Relaxed structures: NbMo2

Biaxial strain was applied to NbMo2 in the (0001) plane. Positive strain is tensile. Indices refer to the conventional cell of the ordered crystal (P-3m1). On the cubic axes of the simpler crystal in which Nb and Mo aren't told apart, (0001) is of the type {111}. The atoms and the rest of the lattice relaxed, so that the only stress is the imposed one.

NbMo2 (P-3m1), +1.2% biaxial strain in the (0001) plane, relaxed in r2SCAN (VASP):
{"group": "P-3m1", "cell": {"a": 4.557, "c": 2.754}, "sites": [["Mo", "2d", "1/3", "2/3", 0.3404], ["Nb", "1a", 0, 0, 0]]}

NbMo2 (P-3m1), +1.2% biaxial strain in the (0001) plane, relaxed in PBEsol (VASP):
{"group": "P-3m1", "cell": {"a": 4.522, "c": 2.734}, "sites": [["Mo", "2d", "1/3", "2/3", 0.3391], ["Nb", "1a", 0, 0, 0]]}

NbMo2 (P-3m1), +2.4% biaxial strain in the (0001) plane, relaxed in r2SCAN (VASP):
{"group": "P-3m1", "cell": {"a": 4.611, "c": 2.72}, "sites": [["Mo", "2d", "1/3", "2/3", 0.3412], ["Nb", "1a", 0, 0, 0]]}

NbMo2 (P-3m1), +2.4% biaxial strain in the (0001) plane, relaxed in PBEsol (VASP):
{"group": "P-3m1", "cell": {"a": 4.575, "c": 2.699}, "sites": [["Mo", "2d", "1/3", "2/3", 0.3401], ["Nb", "1a", 0, 0, 0]]}

NbMo2 (P-3m1), +3.6% biaxial strain in the (0001) plane, relaxed in r2SCAN (VASP):
{"group": "P-3m1", "cell": {"a": 4.665, "c": 2.69}, "sites": [["Mo", "2d", "1/3", "2/3", 0.3418], ["Nb", "1a", 0, 0, 0]]}

NbMo2 (P-3m1), +3.6% biaxial strain in the (0001) plane, relaxed in PBEsol (VASP):
{"group": "P-3m1", "cell": {"a": 4.629, "c": 2.669}, "sites": [["Mo", "2d", "1/3", "2/3", 0.341], ["Nb", "1a", 0, 0, 0]]}

NbMo2 (P-3m1), +3.6% biaxial strain in the (0001) plane, other dimensions held, relaxed in r2SCAN (VASP):
{"group": "P-3m1", "cell": {"a": 4.665, "c": 2.79}, "sites": [["Mo", "2d", "1/3", "2/3", 0.3421], ["Nb", "1a", 0, 0, 0]]}

NbMo2 (P-3m1), +3.6% biaxial strain in the (0001) plane, other dimensions held, relaxed in PBEsol (VASP):
{"group": "P-3m1", "cell": {"a": 4.629, "c": 2.768}, "sites": [["Mo", "2d", "1/3", "2/3", 0.3408], ["Nb", "1a", 0, 0, 0]]}
